Relaxed structures: YGa2

Films of YGa2 with (11-20) faces were cut to different thicknesses. Each has the bulk's composition, and bare surfaces. The in-plane lattice was held at the bulk's, and all atoms relaxed.

The (11-20) surface of YGa2 (P6/mmm), 4.2 Å film, relaxed in PBE (GPAW):
6
Lattice="4.1062 0 0 0 7.3342 0 0 0 15.1174" pbc="T T F"
Ga 2.053 1.312 6.351
Ga 2.053 6.023 6.351
Y 0 3.667 6.868
Y 0 0 8.25
Ga 2.053 2.356 8.766
Ga 2.053 4.979 8.766

The (11-20) surface of YGa2 (P6/mmm), 6.4 Å film, relaxed in PBE (GPAW):
9
Lattice="4.1062 0 0 0 7.3342 0 0 0 17.2348" pbc="T T F"
Ga 2.053 1.276 6.286
Ga 2.053 6.058 6.286
Y 0 3.667 6.676
Y 0 0 8.617
Ga 2.053 2.375 8.617
Ga 2.053 4.959 8.617
Y 0 3.667 10.559
Ga 2.053 1.276 10.949
Ga 2.053 6.058 10.949
